Orthorhombic Cd5Se4Te from first principles

Cd5Se4Te was modelled from Pb5Se4Te (Immm) by replacing Pb by Cd.

VASP relaxed the cell in r2SCAN, with PBE PAW potentials (Se, Cd, Te), a 500 eV cutoff, Gaussian smearing of 0.1 eV. A copy was also relaxed with PBEsol (VASP) and the machine-learned potential PET-OMat-S.

Computing times, on virtual CPUs of a shared Intel Xeon server
Method | k-points | One run
r2SCAN (VASP) | 7×7×7 | 5 min on 4 CPUs
PBEsol (VASP) | 7×7×7 | 3.7 min on 2 CPUs
HSE06 (VASP) | 4×4×4 | 33 min on 16 CPUs
PET-OMat-S | n/a | under 1 s on 1 CPU
One run is the wall time to compute the 10-atom cell from scratch, at fixed geometry with those k-points, plus any analysis of its bands, orbitals and charges, which differs between methods.

A machine-learned potential finds that this structure, once disturbed, distorts and gains at least 32 meV per atom. The density of states is a broadened average over interpolated bands, and can be 20% or more from the value at the Fermi level itself.

Property | r2SCAN | PBEsol | PET-OMat-S
Formation energy (eV/atom) | −0.582 | −0.415 | −0.432
Volume per atom (Å³) | 24.13 | 23.36 | 24.77
Density of states at E_F (states/eV per atom) | 0.14 | 0.23 | n/a

It has no band gap in r2SCAN, and the states at the Fermi level are mainly Se p and Te p.

At 0 K, PET-OMat-S finds it unstable, with imaginary vibration at the zone centre (down to 41i cm⁻¹).

The crystal is orthorhombic (Immm). Its primitive cell in JSON:
{"lattice_angstrom": [[-4.0652, 0.0, 0.0], [0.0, 5.7925, 0.0], [2.0326, -2.8963, -10.2467]], "species": ["Se", "Se", "Se", "Se", "Te", "Cd", "Cd", "Cd", "Cd", "Cd"], "fractional": [[0.3982, 0.8982, 0.7964], [0.6018, 0.1018, 0.2036], [0.2037, 0.7037, 0.4074], [0.7963, 0.2963, 0.5926], [0.0, 0.5, 0.0], [0.0, 0.0, 0.0], [0.8028, 0.8028, 0.6057], [0.1972, 0.1972, 0.3943], [0.6095, 0.6095, 0.219], [0.3905, 0.3905, 0.781]]}